Computed properties of Y6C2PS3 (C2/m)

The starting structure is a calculated one from the Alexandria database (agm004600386).

Method
r2SCAN: meta-GGA DFT (our DFT code), gave the structure
PBEsol: plane-wave DFT (our DFT code), relaxed for itself
MACE-MPA-0: machine-learned potential, relaxed for itself

Computing times, on virtual CPUs of a shared AMD EPYC server
Method | k-points | One run
r2SCAN (our DFT code) | 6×6×5 | 80 s on 1 CPU
r2SCAN (VASP) | 6×6×5 | not given
PBEsol (our DFT code) | 6×6×5 | 52 s on 1 CPU
TM (VASP) | 6×6×5 | not given
r2SCAN+SOC (our DFT code) | 6×6×5 | 91 s on 2 CPUs
HSE06 (our DFT code) | 6×6×5 | 89 s on 6 CPUs
HSE12 (our DFT code) | 6×6×5 | 92 s on 6 CPUs
MACE-MPA-0 | n/a | under 1 s on 1 CPU
One run is the wall time to compute the 12-atom cell from scratch, at fixed geometry with those k-points, plus any analysis of its bands, orbitals and charges, which differs between methods.

The formation energy's elemental references include diamond-cubic C, orthorhombic P and the S8 molecule. The density of states is a broadened average over interpolated bands, and can be 20% or more from the value at the Fermi level itself.

Structure
{"space_group": "C2/m (No. 12)", "abc_angstrom": [6.603, 11.431, 6.754], "angles": [90, 109.08, 90], "sites": [["C", "4g", 0, 0.3328, 0], ["P", "2a", 0, 0, 0], ["S", "2d", 0, 0.5, 0.5], ["S", "4h", 0, 0.1618, 0.5], ["Y", "4i", 0.718, 0, 0.2192], ["Y", "8j", 0.2512, 0.1779, 0.2201]]}

Properties
Property | r2SCAN | PBEsol | MACE-MPA-0
Formation energy (eV/atom) | −1.786 | −1.581 | −1.516
Volume per atom (Å³) | 20.07 | 19.35 | 20.06
Bulk modulus (GPa) | n/a | 105 | 94
Density of states within 0.4 eV of E_F (states/eV per atom) | 0.17 | 0.17 | n/a
Shear modulus (GPa) | n/a | 74 | 67
Debye temperature from elasticity (K) | n/a | 478 | 456
Highest phonon at Γ (cm⁻¹) | n/a | 435 | 389

It has no band gap in r2SCAN, and the states at the Fermi level are mainly Y d. It has none in HSE06 or HSE12 either.

Stability
At 0 K, PBEsol finds no imaginary vibration at the zone centre.